Relaxed structures from a DFT study of Rh on Zr's site in ZrO2 (Pca21)

They can include metastable forms and reference structures, such as a clean host or a free molecule. Learned potentials proposed many of the starting structures, and made any amorphous part.

A periodic cell (O128RhZr63, charge -2, atomic moments summing to 1 μB), relaxed in r2SCAN:
192
Lattice="0 10.1442 10.1948 0 10.1442 -10.1948 -10.5722 10.1442 0" pbc="T T T"
O -1.252 10.401 -8.974
O -3.88 15.028 -8.922
O -6.512 15.415 -8.922
O -9.16 20.134 -8.939
O -1.962 13.082 -8.297
O -7.235 18.117 -8.344
Zr -0.166 9.032 -7.721
Zr -2.793 11.324 -7.69
Zr -5.452 14.038 -7.658
Zr -8.101 16.415 -7.646
O -1.402 10.351 -6.398
O -4.075 15.029 -6.371
O -6.719 15.395 -6.371
O -9.32 20.044 -6.372
O -0.702 7.963 -5.833
O -3.333 12.321 -5.802
O -5.984 13.025 -5.821
O -8.621 17.376 -5.788
O -3.359 17.408 -5.839
O -5.993 18.098 -5.824
O -0.697 13.104 -5.663
O -8.527 22.397 -5.628
Zr -10.378 21.493 -5.152
Zr -2.454 8.97 -5.127
Zr -5.114 11.326 -5.112
Zr -7.771 14.026 -5.09
Zr -2.497 14.031 -5.08
Zr -10.42 16.407 -5.095
Zr -5.127 16.401 -5.104
Zr -7.772 19.102 -5.112
O -1.213 10.351 -3.851
O -1.208 5.243 -3.811
O -3.854 9.95 -3.836
O -6.499 10.317 -3.835
O -9.135 15.029 -3.813
O -3.867 15.038 -3.814
O -6.501 15.404 -3.82
O -1.218 15.404 -3.808
O -9.161 20.091 -3.828
O -3.863 20.09 -3.831
O -6.511 20.48 -3.83
O -9.14 25.176 -3.798
O -1.931 7.959 -3.289
O -4.582 12.324 -3.272
O -7.214 13.017 -3.271
O -9.872 17.406 -3.266
O -4.585 17.41 -3.278
O -7.234 18.102 -3.269
O -1.921 18.061 -3.336
O -1.973 13.055 -3.212
O -9.894 22.456 -3.23
O -7.227 23.198 -3.222
Zr -2.79 6.249 -2.561
Zr -5.436 8.962 -2.568
Zr -0.163 8.974 -2.577
Zr -2.802 11.322 -2.567
Zr -5.46 14.024 -2.552
Zr -0.168 14.028 -2.552
Zr -8.097 16.395 -2.556
Zr -2.8 16.41 -2.553
Zr -5.461 19.108 -2.561
Zr -8.105 21.477 -2.575
Zr -0.162 3.826 -2.506
Zr -8.126 11.29 -2.543
O -1.555 20.319 -1.403
O -1.428 5.262 -1.27
O -4.045 9.946 -1.286
O -1.418 10.333 -1.293
O -6.644 10.366 -1.285
O -9.354 15.04 -1.267
O -4.075 15.024 -1.268
O -6.718 15.401 -1.275
O -1.431 15.402 -1.265
O -9.36 20.097 -1.285
O -4.135 20.116 -1.277
O -6.741 20.477 -1.28
O -9.359 25.155 -1.264
O -8.624 12.339 -0.761
O -0.712 2.904 -0.695
O -3.349 7.261 -0.734
O -5.991 7.956 -0.745
O -0.71 7.953 -0.732
O -3.346 12.326 -0.72
O -5.985 13.044 -0.704
O -0.707 13.033 -0.706
O -8.645 17.402 -0.721
O -3.361 17.411 -0.74
O -6.005 18.093 -0.727
O -0.696 18.076 -0.717
O -8.631 22.471 -0.715
O -3.36 22.462 -0.717
O -5.991 23.184 -0.716
O -8.593 27.482 -0.664
Zr -2.448 3.856 0.002
Zr -5.122 6.251 -0.017
Zr -7.769 8.989 -0.041
Zr -2.478 8.96 -0.022
Zr -5.119 11.325 -0.02
Zr -7.788 14.018 -0.011
Zr -2.485 14.035 -0.009
Zr -10.425 16.388 -0.009
Zr -5.125 16.396 -0.011
Zr -7.775 19.098 -0.016
Zr -2.479 19.132 -0.023
Zr -10.407 21.474 -0.021
Zr -5.143 21.477 -0.009
Zr -7.772 24.185 -0.012
Zr -10.399 26.549 0.006
Rh -10.247 11.523 0.26
O -1.24 5.289 1.276
O -3.861 9.96 1.262
O -6.501 10.328 1.26
O -1.22 10.333 1.253
O -9.175 14.989 1.296
O -3.86 15.035 1.276
O -6.513 15.407 1.277
O -1.221 15.41 1.285
O -9.154 20.096 1.255
O -3.884 20.093 1.263
O -6.515 20.469 1.269
O -9.147 25.164 1.293
O -4.582 7.266 1.806
O -1.944 7.96 1.814
O -4.591 12.336 1.831
O -7.25 13.03 1.834
O -1.943 13.031 1.823
O -9.863 17.394 1.818
O -4.577 17.402 1.822
O -7.227 18.092 1.827
O -1.931 18.127 1.83
O -9.871 22.472 1.819
O -4.584 22.473 1.829
O -7.218 23.17 1.812
O -9.87 27.563 1.841
O -9.909 12.274 2.391
Zr -2.813 6.248 2.53
Zr -5.453 8.962 2.531
Zr -0.166 8.955 2.519
Zr -2.81 11.329 2.532
Zr -5.454 14.039 2.543
Zr -0.162 14.035 2.544
Zr -8.1 16.386 2.545
Zr -2.796 16.415 2.541
Zr -5.446 19.105 2.531
Zr -8.092 21.47 2.524
Zr -0.192 3.908 2.609
Zr -8.09 11.322 2.567
O -1.435 5.274 3.839
O -4.066 9.959 3.812
O -6.691 10.33 3.819
O -1.422 10.324 3.791
O -4.067 15.034 3.818
O -6.707 15.411 3.825
O -1.431 15.407 3.829
O -9.348 20.096 3.784
O -4.052 20.1 3.808
O -6.704 20.479 3.811
O -9.371 25.173 3.834
O -9.344 15.028 3.861
O -0.697 7.952 4.345
O -8.631 22.484 4.34
O -3.343 12.328 4.369
O -5.974 13.042 4.376
O -0.712 13.024 4.356
O -8.633 17.406 4.371
O -3.345 17.411 4.369
O -5.98 18.102 4.365
Zr -2.471 8.954 5.08
Zr -5.12 11.328 5.083
Zr -7.754 14.039 5.123
Zr -2.471 14.03 5.094
Zr -10.41 16.416 5.125
Zr -5.116 16.402 5.089
Zr -7.76 19.108 5.079
Zr -10.406 21.459 5.058
O -1.213 10.338 6.325
O -9.155 20.119 6.304
O -3.85 15.031 6.367
O -6.491 15.403 6.373
O -4.597 12.332 6.91
O -1.942 13.018 6.915
O -9.858 17.409 6.939
O -4.57 17.4 6.917
O -7.211 18.092 6.905
O -9.854 22.476 6.875
Zr -2.803 11.309 7.64
Zr -5.436 14.033 7.644
Zr -0.156 9.006 7.676
Zr -8.092 16.415 7.662
O -9.171 19.904 8.794
O -4.058 15.03 8.914
O -6.699 15.4 8.919

A periodic cell (O128RhZr63, atomic moments summing to 1 μB), relaxed in r2SCAN:
192
Lattice="0 10.1442 10.1948 0 10.1442 -10.1948 -10.5722 10.1442 0" pbc="T T T"
O -1.166 10.377 -9.011
O -3.856 15.022 -8.921
O -6.505 15.407 -8.913
O -9.139 20.158 -8.923
O -7.236 18.119 -8.368
O -1.937 13.062 -8.325
Zr -0.168 8.99 -7.691
Zr -2.789 11.337 -7.671
Zr -5.451 14.032 -7.646
Zr -8.097 16.404 -7.641
O -1.417 10.336 -6.403
O -4.075 15.029 -6.369
O -6.722 15.398 -6.365
O -9.342 20.094 -6.383
O -0.704 7.96 -5.832
O -3.349 12.327 -5.823
O -5.997 13.026 -5.815
O -0.707 13.033 -5.804
O -8.641 17.397 -5.813
O -3.366 17.413 -5.838
O -6.002 18.093 -5.83
O -8.64 22.486 -5.825
Zr -2.474 8.962 -5.116
Zr -5.125 11.323 -5.105
Zr -7.775 14.029 -5.095
Zr -2.489 14.025 -5.096
Zr -10.424 16.403 -5.093
Zr -5.13 16.398 -5.101
Zr -7.774 19.096 -5.102
Zr -10.408 21.466 -5.113
O -1.204 5.243 -3.795
O -3.862 9.949 -3.821
O -6.508 10.334 -3.813
O -1.221 10.326 -3.836
O -9.149 15.021 -3.807
O -3.864 15.027 -3.819
O -6.507 15.397 -3.818
O -1.215 15.385 -3.815
O -9.152 20.098 -3.825
O -3.867 20.084 -3.824
O -6.511 20.473 -3.819
O -9.146 25.171 -3.81
O -1.935 7.939 -3.286
O -4.582 12.33 -3.275
O -7.235 13.024 -3.255
O -1.94 13.019 -3.269
O -9.866 17.402 -3.271
O -4.587 17.4 -3.279
O -7.233 18.092 -3.279
O -1.923 18.058 -3.332
O -9.873 22.472 -3.279
O -7.231 23.169 -3.274
Zr -5.452 8.953 -2.553
Zr -0.169 8.956 -2.562
Zr -2.81 11.323 -2.555
Zr -5.453 14.029 -2.552
Zr -8.094 16.398 -2.551
Zr -2.805 16.399 -2.558
Zr -5.46 19.099 -2.554
Zr -8.099 21.47 -2.553
Zr -0.136 3.849 -2.531
Zr -2.792 6.234 -2.536
Zr -8.12 11.328 -2.533
Zr -0.163 14.027 -2.547
O -1.599 20.302 -1.398
O -4.08 9.953 -1.271
O -6.745 10.309 -1.27
O -1.436 10.316 -1.28
O -9.352 15.024 -1.256
O -4.077 15.021 -1.267
O -6.709 15.408 -1.268
O -1.438 15.392 -1.268
O -9.375 20.096 -1.27
O -4.158 20.117 -1.263
O -6.749 20.468 -1.266
O -9.36 25.178 -1.262
O -1.422 5.164 -1.244
O -3.37 17.407 -0.75
O -0.641 2.731 -0.661
O -3.346 7.247 -0.723
O -5.997 7.95 -0.717
O -0.726 7.924 -0.745
O -8.622 12.34 -0.68
O -3.36 12.33 -0.724
O -6.013 13.021 -0.727
O -0.716 13.02 -0.724
O -8.647 17.401 -0.722
O -6.014 18.091 -0.726
O -0.725 18.06 -0.726
O -8.649 22.482 -0.729
O -3.354 22.463 -0.721
O -6.005 23.173 -0.731
O -8.652 27.575 -0.744
Zr -2.477 3.829 0.03
Zr -5.125 6.24 -0.011
Zr -7.771 8.952 -0.001
Zr -2.487 8.955 -0.005
Zr -5.132 11.327 -0.008
Zr -2.488 14.031 -0.002
Zr -7.76 14.065 0.014
Zr -10.413 16.394 0.002
Zr -5.12 16.405 -0.007
Zr -7.777 19.099 0.001
Zr -2.501 19.11 -0.02
Zr -10.415 21.471 -0.005
Zr -5.15 21.477 0.002
Zr -7.774 24.177 -0.004
Zr -10.419 26.543 -0.002
Rh -10.195 11.404 0.181
O -1.217 5.27 1.293
O -3.859 9.957 1.276
O -6.495 10.332 1.285
O -1.22 10.328 1.266
O -9.149 15.03 1.299
O -3.856 15.038 1.283
O -6.5 15.41 1.284
O -1.218 15.413 1.288
O -9.148 20.104 1.28
O -3.85 20.116 1.278
O -6.503 20.471 1.283
O -9.144 25.178 1.289
O -4.584 7.258 1.815
O -1.936 7.954 1.817
O -4.58 12.34 1.816
O -7.22 13.039 1.835
O -1.935 13.03 1.825
O -9.859 17.411 1.817
O -4.568 17.417 1.817
O -7.219 18.1 1.834
O -1.93 18.134 1.842
O -9.865 22.48 1.825
O -4.572 22.487 1.824
O -7.218 23.165 1.818
O -9.852 27.575 1.81
O -9.878 12.338 1.885
Zr -2.812 6.259 2.544
Zr -5.439 8.955 2.545
Zr -0.164 8.964 2.539
Zr -2.806 11.331 2.541
Zr -2.799 16.413 2.548
Zr -5.44 19.109 2.548
Zr -8.091 21.472 2.545
Zr -0.177 3.939 2.58
Zr -8.044 11.34 2.575
Zr -5.439 14.041 2.553
Zr -0.163 14.033 2.551
Zr -8.089 16.412 2.561
O -1.438 5.267 3.841
O -4.07 9.963 3.823
O -6.703 10.328 3.836
O -1.426 10.331 3.808
O -9.359 15.048 3.848
O -4.067 15.035 3.834
O -6.711 15.406 3.833
O -1.433 15.402 3.84
O -9.351 20.095 3.834
O -4.059 20.105 3.822
O -6.71 20.475 3.829
O -9.365 25.177 3.833
O -0.711 7.951 4.35
O -3.349 12.335 4.377
O -6 13.022 4.368
O -0.708 13.019 4.373
O -8.637 17.41 4.384
O -3.353 17.41 4.371
O -5.99 18.103 4.377
O -8.633 22.477 4.364
Zr -2.478 8.959 5.086
Zr -5.121 11.329 5.101
Zr -7.766 14.042 5.103
Zr -2.472 14.024 5.111
Zr -10.418 16.421 5.124
Zr -5.121 16.406 5.105
Zr -7.765 19.108 5.103
Zr -10.408 21.463 5.086
O -1.213 10.329 6.339
O -3.85 15.029 6.381
O -6.501 15.401 6.378
O -9.145 20.083 6.409
O -4.593 12.339 6.913
O -1.923 13.014 6.949
O -9.874 17.409 6.934
O -4.569 17.396 6.936
O -7.214 18.092 6.92
O -9.851 22.48 6.892
Zr -2.818 11.306 7.639
Zr -5.449 14.032 7.644
Zr -8.104 16.404 7.639
Zr -0.203 8.982 7.675
O -4.071 15.017 8.927
O -6.722 15.407 8.927
O -9.45 20.192 8.967

A periodic cell (O128RhZr63, charge +2, atomic moments summing to 2.8 μB), relaxed in r2SCAN:
192
Lattice="0 10.1442 10.1948 0 10.1442 -10.1948 -10.5722 10.1442 0" pbc="T T T"
O -1.045 10.375 -9.088
O -3.866 15.022 -8.91
O -6.505 15.399 -8.907
O -1.903 13.036 -8.353
O -7.217 18.105 -8.367
Zr -0.141 8.953 -7.672
Zr -2.813 11.358 -7.64
Zr -5.46 14.03 -7.631
Zr -8.087 16.382 -7.645
O -1.409 10.334 -6.444
O -4.073 15.027 -6.363
O -6.72 15.393 -6.359
O -9.329 20.103 -6.389
O -0.699 7.965 -5.846
O -3.362 12.327 -5.832
O -6.001 13.019 -5.81
O -0.714 13.017 -5.839
O -8.644 17.399 -5.827
O -3.37 17.413 -5.842
O -5.999 18.082 -5.823
O -8.647 22.492 -5.843
Zr -2.48 8.964 -5.125
Zr -5.133 11.313 -5.095
Zr -7.77 14.018 -5.098
Zr -2.489 14.02 -5.09
Zr -10.417 16.409 -5.112
Zr -5.129 16.391 -5.09
Zr -7.767 19.081 -5.091
Zr -10.407 21.463 -5.112
O -1.227 10.318 -3.858
O -1.21 5.261 -3.813
O -3.868 9.938 -3.823
O -6.515 10.335 -3.802
O -9.164 15.011 -3.816
O -3.865 15.012 -3.815
O -6.513 15.38 -3.813
O -1.217 15.368 -3.818
O -9.156 20.084 -3.829
O -3.864 20.074 -3.819
O -6.508 20.459 -3.809
O -9.142 25.163 -3.806
O -1.936 7.928 -3.304
O -4.585 12.321 -3.273
O -1.94 13.003 -3.28
O -9.862 17.384 -3.272
O -4.584 17.388 -3.272
O -1.917 18.043 -3.347
O -7.231 18.072 -3.277
O -9.869 22.461 -3.291
O -7.223 23.156 -3.281
O -7.242 13.012 -3.246
Zr -0.134 3.893 -2.622
Zr -5.447 8.943 -2.557
Zr -0.174 8.945 -2.571
Zr -2.812 11.312 -2.555
Zr -8.09 16.389 -2.554
Zr -2.803 16.38 -2.563
Zr -8.097 21.455 -2.553
Zr -2.79 6.234 -2.529
Zr -8.093 11.312 -2.547
Zr -5.449 14.018 -2.547
Zr -0.161 14.01 -2.548
Zr -5.457 19.093 -2.545
O -1.634 20.264 -1.423
O -4.087 9.943 -1.267
O -6.759 10.287 -1.257
O -1.434 10.296 -1.29
O -4.074 15.008 -1.263
O -6.701 15.405 -1.267
O -1.433 15.382 -1.269
O -9.376 20.07 -1.267
O -4.163 20.118 -1.257
O -6.756 20.457 -1.256
O -9.356 25.171 -1.265
O -1.407 5.065 -1.248
O -9.354 14.926 -1.241
O -0.736 7.878 -0.77
O -3.366 17.404 -0.762
O -8.651 27.588 -0.758
O -3.336 7.223 -0.715
O -5.983 7.941 -0.716
O -3.361 12.324 -0.726
O -6.034 13 -0.728
O -0.718 13.007 -0.726
O -8.643 17.353 -0.72
O -6.015 18.079 -0.724
O -0.725 18.052 -0.735
O -8.644 22.473 -0.735
O -3.304 22.468 -0.722
O -5.989 23.162 -0.731
O -0.607 2.526 -0.618
O -8.583 12.26 -0.588
Zr -5.13 6.233 -0.011
Zr -7.726 8.908 0.023
Zr -2.483 8.946 -0.009
Zr -5.119 11.319 0.004
Zr -2.484 14.022 0.002
Zr -7.726 14.087 0.03
Zr -10.405 16.376 0
Zr -5.114 16.399 -0.01
Zr -7.776 19.079 0.002
Zr -2.51 19.089 -0.029
Zr -10.408 21.462 -0.007
Zr -5.146 21.465 0.007
Zr -7.772 24.164 -0.003
Zr -10.415 26.526 -0.013
Zr -2.547 3.867 0.059
Rh -10.138 11.372 0.205
O -1.233 5.271 1.288
O -9.078 10.036 1.28
O -3.843 9.952 1.278
O -6.46 10.323 1.307
O -1.21 10.318 1.257
O -9.158 15.005 1.311
O -3.851 15.041 1.288
O -6.502 15.397 1.281
O -1.211 15.418 1.286
O -9.136 20.096 1.287
O -3.807 20.136 1.284
O -6.484 20.456 1.287
O -9.142 25.17 1.284
O -4.578 7.253 1.812
O -1.931 7.956 1.817
O -9.872 12.343 1.828
O -4.577 12.342 1.815
O -7.233 13.033 1.837
O -1.93 13.029 1.831
O -9.861 17.399 1.804
O -4.549 17.427 1.797
O -7.213 18.087 1.837
O -1.913 18.151 1.837
O -9.861 22.471 1.828
O -4.558 22.509 1.81
O -7.213 23.155 1.821
O -9.827 27.58 1.791
Zr -0.154 8.961 2.538
Zr -2.796 11.327 2.538
Zr -0.158 14.025 2.548
Zr -2.791 16.417 2.545
Zr -0.194 3.984 2.599
Zr -2.816 6.279 2.553
Zr -5.412 8.944 2.56
Zr -7.979 11.33 2.621
Zr -5.427 14.039 2.564
Zr -8.094 16.411 2.572
Zr -5.435 19.096 2.556
Zr -8.088 21.464 2.553
O -1.435 5.26 3.834
O -4.058 9.964 3.825
O -1.413 10.336 3.801
O -4.062 15.036 3.836
O -6.708 15.399 3.833
O -1.427 15.402 3.834
O -9.351 20.091 3.849
O -4.064 20.105 3.826
O -6.708 20.469 3.837
O -9.354 25.174 3.829
O -6.685 10.312 3.855
O -9.368 15.05 3.858
O -0.713 7.947 4.341
O -3.347 12.334 4.376
O -6.008 13 4.353
O -0.696 13.03 4.395
O -8.638 17.41 4.382
O -3.353 17.413 4.362
O -5.988 18.096 4.38
O -8.633 22.466 4.381
Zr -2.475 8.963 5.073
Zr -5.114 11.323 5.112
Zr -7.764 14.041 5.108
Zr -2.479 14.025 5.102
Zr -10.42 16.428 5.138
Zr -5.116 16.401 5.109
Zr -7.766 19.101 5.107
Zr -10.41 21.463 5.094
O -1.219 10.325 6.331
O -3.843 15.023 6.389
O -6.497 15.391 6.377
O -9.145 20.074 6.436
O -4.582 12.334 6.913
O -1.896 13.013 6.949
O -9.865 17.398 6.934
O -4.56 17.383 6.944
O -7.2 18.08 6.914
O -9.843 22.471 6.94
Zr -2.813 11.304 7.628
Zr -5.451 14.023 7.642
Zr -8.095 16.394 7.637
Zr -0.231 8.96 7.66
O -4.077 15.008 8.939
O -6.72 15.398 8.931
O -9.526 20.23 9

A periodic cell (O64RhZr31, charge -3), relaxed in r2SCAN:
96
Lattice="10.5722 0 0 5.2861 -10.1442 0 5.2861 0 -10.1948" pbc="T T T"
Zr 13.295 -6.282 -10.19
Zr 16.021 -3.92 -10.183
Zr 13.385 -1.175 -10.191
Rh 10.524 -7.801 -9.78
O 14.625 -9.972 -8.911
O 19.802 -10.05 -8.881
O 17.302 -5.323 -8.918
O 12.029 -5.189 -8.88
O 14.654 -4.924 -8.922
O 9.315 -4.839 -8.909
O 11.934 -0.239 -8.922
O 6.764 -0.29 -8.813
O 8.817 -7.396 -8.549
O 16.604 -7.976 -8.364
O 13.92 -7.301 -8.404
O 11.293 -2.88 -8.355
O 13.969 -2.257 -8.395
O 5.988 -2.92 -8.35
O 8.663 -2.213 -8.338
O 11.319 -7.989 -7.935
Zr 18.357 -9.058 -7.708
Zr 15.712 -6.274 -7.676
Zr 7.754 -3.891 -7.661
Zr 10.391 -1.203 -7.656
Zr 5.144 -1.11 -7.711
Zr 13.047 -9.017 -7.638
Zr 10.435 -6.192 -7.608
Zr 13.091 -3.859 -7.629
O 14.46 -9.968 -6.36
O 6.503 -5.254 -6.376
O 9.137 -4.893 -6.357
O 14.466 -4.87 -6.391
O 11.834 -0.204 -6.392
O 9.186 -9.926 -6.35
O 11.805 -5.224 -6.343
O 6.518 -0.22 -6.296
O 7.269 -7.934 -5.919
O 15.177 -7.258 -5.885
O 7.25 -2.871 -5.814
O 12.534 -2.866 -5.788
O 4.585 -2.178 -5.842
O 9.895 -2.184 -5.808
O 12.577 -7.991 -5.734
O 9.891 -7.213 -5.73
Zr 16.054 -8.955 -5.145
Zr 10.79 -8.935 -5.074
Zr 8.092 -6.29 -5.073
Zr 13.383 -6.236 -5.148
Zr 10.745 -3.86 -5.053
Zr 5.478 -3.848 -5.127
Zr 8.107 -1.158 -5.051
Zr 13.426 -1.156 -5.079
O 12.031 -0.119 -3.857
O 9.409 -9.965 -3.807
O 14.721 -9.93 -3.833
O 6.747 -5.201 -3.836
O 12.023 -5.237 -3.816
O 9.38 -4.894 -3.802
O 14.655 -4.843 -3.847
O 6.793 -0.14 -3.754
O 13.924 -7.238 -3.465
O 6.052 -7.868 -3.42
O 6.006 -2.834 -3.292
O 3.36 -2.176 -3.259
O 8.673 -2.234 -3.317
O 11.301 -7.937 -3.226
O 8.63 -7.277 -3.246
O 11.297 -2.864 -3.247
Zr 5.102 -6.242 -2.633
Zr 7.667 -8.961 -2.46
Zr 10.392 -6.273 -2.536
Zr 7.779 -3.873 -2.543
Zr 13.048 -3.862 -2.538
Zr 5.157 -1.142 -2.529
Zr 10.416 -1.131 -2.48
Zr 13.164 -8.845 -2.443
O 1.365 -0.374 -1.36
O 8.997 -0.03 -1.383
O 14.791 -7.488 -1.273
O 11.783 -5.274 -1.281
O 6.462 -5.244 -1.291
O 3.893 -4.882 -1.281
O 9.109 -4.902 -1.262
O 9.142 -9.907 -1.25
O 6.448 -0.151 -1.233
O 7.03 -7.901 -0.731
O 12.405 -7.925 -0.674
O 9.778 -7.277 -0.729
O 1.974 -2.96 -0.657
O 7.196 -2.88 -0.738
O 9.873 -2.26 -0.722
O 4.57 -2.178 -0.717
Zr 10.69 -8.961 0
Zr 13.449 -6.27 -0.037
Zr 5.438 -3.875 -0.004
Zr 2.749 -1.154 -0.005

A periodic cell (O64RhZr31, charge +3, net moment 2 μB), relaxed in HSE06:
96
Lattice="10.5722 0 0 5.2861 -10.1442 0 5.2861 0 -10.1948" pbc="T T T"
Zr 16.045 -8.958 -10.17
Zr 10.751 -3.91 -10.178
Zr 16.024 -3.85 -10.192
Zr 8.148 -1.238 -10.176
Zr 13.381 -1.198 -10.183
Rh 10.806 -9.07 -10.094
Zr 13.439 -6.156 -10.13
Zr 18.577 -6.219 -10.103
O 20.011 -9.933 -8.983
O 6.684 -0.16 -8.971
O 14.684 -9.973 -8.914
O 12.001 -5.245 -8.879
O 17.277 -5.209 -8.891
O 9.363 -4.885 -8.906
O 14.64 -4.89 -8.917
O 12.059 -0.134 -8.894
O 11.256 -8.004 -8.556
O 16.585 -7.889 -8.424
O 13.917 -7.292 -8.41
O 11.288 -2.85 -8.41
O 6.009 -2.85 -8.389
O 8.638 -2.169 -8.372
O 13.929 -2.163 -8.39
O 8.634 -7.229 -8.332
Zr 13.087 -8.972 -7.628
Zr 18.328 -8.907 -7.599
Zr 10.384 -6.228 -7.613
Zr 15.687 -6.248 -7.606
Zr 7.761 -3.855 -7.612
Zr 13.033 -3.853 -7.617
Zr 5.123 -1.198 -7.634
Zr 10.437 -1.185 -7.611
O 9.124 -9.976 -6.399
O 14.416 -9.957 -6.356
O 6.481 -5.233 -6.356
O 9.139 -4.903 -6.37
O 14.396 -4.903 -6.369
O 6.504 -0.167 -6.397
O 11.759 -5.222 -6.346
O 11.76 -0.147 -6.33
O 12.453 -7.895 -5.94
O 9.835 -7.293 -5.867
O 12.476 -2.84 -5.857
O 7.18 -7.928 -5.817
O 15.122 -7.282 -5.836
O 7.206 -2.862 -5.826
O 4.556 -2.201 -5.849
O 9.845 -2.203 -5.834
Zr 10.741 -8.958 -5.118
Zr 16.002 -8.948 -5.059
Zr 8.096 -6.254 -5.099
Zr 13.354 -6.247 -5.102
Zr 5.442 -3.864 -5.098
Zr 10.733 -3.871 -5.067
Zr 8.094 -1.185 -5.092
Zr 13.379 -1.192 -5.096
O 9.368 -9.964 -3.834
O 14.646 -9.983 -3.795
O 6.711 -5.253 -3.808
O 12.024 -5.245 -3.799
O 9.362 -4.909 -3.812
O 14.652 -4.885 -3.832
O 6.717 -0.169 -3.833
O 12.018 -0.199 -3.767
O 11.329 -7.922 -3.324
O 8.666 -7.287 -3.301
O 13.987 -7.298 -3.301
O 6.023 -2.875 -3.281
O 11.314 -2.874 -3.275
O 3.381 -2.217 -3.301
O 8.664 -2.206 -3.275
O 6.046 -7.937 -3.249
Zr 7.82 -8.986 -2.629
Zr 13.048 -8.944 -2.568
Zr 5.142 -6.219 -2.644
Zr 5.129 -1.201 -2.558
Zr 10.419 -6.257 -2.545
Zr 7.78 -3.876 -2.548
Zr 13.065 -3.894 -2.536
Zr 10.399 -1.206 -2.541
O 9.11 -9.985 -1.27
O 3.866 -5.057 -1.26
O 9.152 -4.88 -1.261
O 6.525 -0.175 -1.265
O 14.522 -9.921 -1.229
O 6.501 -5.38 -1.229
O 11.759 -5.242 -1.239
O 1.185 -0.109 -1.197
O 12.546 -7.905 -0.766
O 9.773 -7.323 -0.762
O 1.929 -2.859 -0.756
O 4.568 -2.251 -0.766
O 7.046 -7.988 -0.699
O 7.219 -2.915 -0.734
O 9.845 -2.186 -0.747
O 4.556 -7.551 -0.619

A periodic cell (O64RhZr31, charge +2, net moment 3 μB), relaxed in HSE06:
96
Lattice="10.5722 0 0 5.2861 -10.1442 0 5.2861 0 -10.1948" pbc="T T T"
Zr 16.02 -8.951 -10.168
Zr 13.411 -6.222 -10.16
Zr 8.143 -1.264 -10.155
Zr 18.555 -6.256 -10.108
Rh 11.025 -8.925 -9.975
O 20.145 -9.964 -9.101
O 14.746 -9.997 -8.9
O 11.992 -5.267 -8.878
O 17.28 -5.223 -8.889
O 9.342 -4.864 -8.899
O 14.641 -4.892 -8.903
O 6.83 -0.078 -8.924
O 12.105 -0.122 -8.895
O 11.264 -7.941 -8.405
O 16.603 -7.878 -8.41
O 13.927 -7.275 -8.37
O 8.674 -7.248 -8.368
O 11.322 -2.853 -8.447
O 6.045 -2.82 -8.43
O 8.674 -2.187 -8.371
O 13.96 -2.169 -8.381
Zr 5.14 -1.186 -7.665
Zr 13.178 -8.957 -7.558
Zr 18.338 -8.898 -7.615
Zr 15.686 -6.241 -7.6
Zr 10.364 -6.143 -7.576
Zr 7.755 -3.854 -7.618
Zr 13.05 -3.852 -7.62
Zr 10.477 -1.204 -7.619
O 9.15 -9.955 -6.439
O 14.461 -9.98 -6.36
O 6.471 -5.224 -6.352
O 9.115 -4.898 -6.355
O 6.516 -0.158 -6.397
O 11.756 -5.204 -6.327
O 14.395 -4.896 -6.35
O 11.79 -0.154 -6.336
O 12.485 -7.922 -5.858
O 9.84 -7.282 -5.855
O 7.189 -2.856 -5.852
O 12.476 -2.828 -5.863
O 4.56 -2.183 -5.865
O 9.851 -2.216 -5.865
O 7.197 -7.924 -5.84
O 15.121 -7.293 -5.836
Zr 10.732 -8.966 -5.105
Zr 16.022 -8.961 -5.064
Zr 8.09 -6.269 -5.071
Zr 13.362 -6.254 -5.068
Zr 5.429 -3.848 -5.094
Zr 8.094 -1.195 -5.1
Zr 13.376 -1.171 -5.101
Zr 10.732 -3.845 -5.029
O 14.642 -9.981 -3.857
O 9.345 -9.965 -3.84
O 6.703 -5.256 -3.81
O 12.027 -5.248 -3.784
O 9.368 -4.936 -3.813
O 14.654 -4.893 -3.816
O 6.701 -0.203 -3.833
O 12.005 -0.194 -3.759
O 8.67 -2.273 -3.368
O 6.02 -7.935 -3.276
O 11.278 -7.935 -3.324
O 8.623 -7.295 -3.267
O 13.971 -7.296 -3.273
O 6.007 -2.882 -3.29
O 11.3 -2.883 -3.26
O 3.363 -2.24 -3.334
Zr 13.022 -8.983 -2.567
Zr 5.144 -6.235 -2.638
Zr 7.773 -3.893 -2.557
Zr 5.091 -1.202 -2.561
Zr 7.75 -8.973 -2.529
Zr 10.406 -6.277 -2.541
Zr 13.05 -3.893 -2.523
Zr 10.335 -1.179 -2.523
O 8.877 -0.068 -1.444
O 9.033 -10.062 -1.273
O 9.122 -4.909 -1.264
O 6.354 -0.162 -1.25
O 6.478 -5.36 -1.24
O 11.748 -5.245 -1.24
O 3.85 -5.117 -1.245
O 0.992 -0.03 -1.194
O 9.837 -7.302 -0.751
O 1.91 -2.857 -0.759
O 7.187 -2.914 -0.773
O 4.527 -2.311 -0.785
O 9.823 -2.254 -0.764
O 12.548 -7.934 -0.747
O 7.284 -8.027 -0.593
O 4.704 -7.708 -0.599
Zr 5.458 -3.935 -0.003
Zr 10.71 -3.877 -0.007
Zr 8.054 -1.221 -0.022
